Orthorhombic MgFeBO4 from first principles

The starting structure is Materials Project mp-1210634.

VASP relaxed the atoms and the lattice in PBE+U, with PBE PAW potentials (B, O, Mg, Fe_pv), a 520 eV cutoff, Gaussian smearing of 0.05 eV, U = 5.3 eV on Fe d and 3×7×3 k-points along the computed cell's own vectors. r2SCAN was run once at that geometry, with no U, from the same starting spins. The spins are collinear and spin–orbit coupling is left out, so no moment has an orbital part. An atom's moment is the part within a sphere round it, so the atoms' moments needn't add up to the cell's. In a test, such moments on V to Ni lay typically 0.2 to 0.4 μB from measured ordered moments. In a test, a search of spin orders like the one below ended with antiparallel spins for three in four known antiferromagnets, and with parallel ones for seven in eight ferromagnets.

Computing times, on virtual CPUs of a shared Intel Xeon server
Method | k-points | Work | Runs | Total CPU time
PBE+U (VASP) | 3×7×3 | 1 cell of 28 atoms, relaxed | 6 | 92 min
r2SCAN (VASP) | 3×7×3 | 1 cell of 28 atoms, fixed geometry | 1 | 51 min
A total includes any relaxation, mostly from another method's geometry, and further runs for band edges, spin states, other properties or references, whose cells and meshes can differ.

The PBE+U formation energy is against the pure elements, each relaxed by the same method but with no U on Fe. It includes the fitted corrections of Wang et al. (2021) that the Materials Project uses: −0.687 eV for each O and −2.256 eV for each Fe. In a test on known compounds, such values lay typically 0.05 eV per atom from measured enthalpies, and over 0.18 in one case of ten. It doesn't show whether the crystal is stable against other compounds.

The crystal is orthorhombic (Pnma). Its 28-atom cell in JSON:
{"lattice_angstrom": [[9.3743, 0.0, 0.0], [0.0, 3.1238, 0.0], [0.0, 0.0, 9.4794]], "species": ["B", "B", "B", "B", "O", "O", "O", "O", "O", "O", "O", "O", "O", "O", "O", "O", "O", "O", "O", "O", "Mg", "Mg", "Mg", "Mg", "Fe", "Fe", "Fe", "Fe"], "fractional": [[0.6676, 0.25, 0.129], [0.3324, 0.75, 0.871], [0.8324, 0.75, 0.629], [0.1676, 0.25, 0.371], [0.7396, 0.25, 0.9977], [0.2604, 0.75, 0.0023], [0.7604, 0.75, 0.4977], [0.2396, 0.25, 0.5023], [0.7476, 0.25, 0.2544], [0.2524, 0.75, 0.7456], [0.7524, 0.75, 0.7544], [0.2476, 0.25, 0.2456], [0.0082, 0.25, 0.8855], [0.9918, 0.75, 0.1145], [0.4918, 0.75, 0.3855], [0.5082, 0.25, 0.6145], [0.5239, 0.25, 0.1334], [0.4761, 0.75, 0.8666], [0.9761, 0.75, 0.6334], [0.0239, 0.25, 0.3666], [0.6012, 0.25, 0.8131], [0.3988, 0.75, 0.1869], [0.8988, 0.75, 0.3131], [0.1012, 0.25, 0.6869], [0.6183, 0.25, 0.4316], [0.3817, 0.75, 0.5684], [0.8817, 0.75, 0.9316], [0.1183, 0.25, 0.0684]]}

Spin moments in μB, in the same order of atoms:
PBE+U: 0.00 0.00 0.00 0.00 −0.10 0.10 0.10 −0.10 0.06 −0.06 −0.06 0.06 −0.10 0.10 0.10 −0.10 0.00 0.00 0.00 0.00 0.00 0.00 0.00 0.00 4.31 −4.31 −4.31 4.31
r2SCAN: 0.00 0.00 0.00 0.00 −0.13 0.13 0.13 −0.13 0.08 −0.08 −0.08 0.08 −0.14 0.14 0.14 −0.14 0.00 0.00 0.00 0.00 0.00 0.00 0.00 0.00 4.14 −4.14 −4.14 4.14

Net spin moment of the 28-atom cell: PBE+U gives 0.00 μB, r2SCAN gives 0.00 μB
Formation energy: PBE+U gives −2.556 eV/atom
Volume: PBE+U gives 9.91 Å³ per atom

In PBE+U the state given has antiparallel spins that cancel, and a gap at the computed k-points. Its spins started with sizes of 5 μB on Fe. The crystal was first relaxed from a start with parallel spins, and two other patterns of signs were then tried at that geometry. The lower lay 5 meV per atom of Fe below the first state, so it was relaxed in its turn and is the one given. The first had parallel spins, with a net moment of 20.00 μB for this cell. So small a difference leaves the true order open. The relaxation kept the symmetry of the atoms and their starting spins. Any distortions of under 0.02 Å were then averaged out.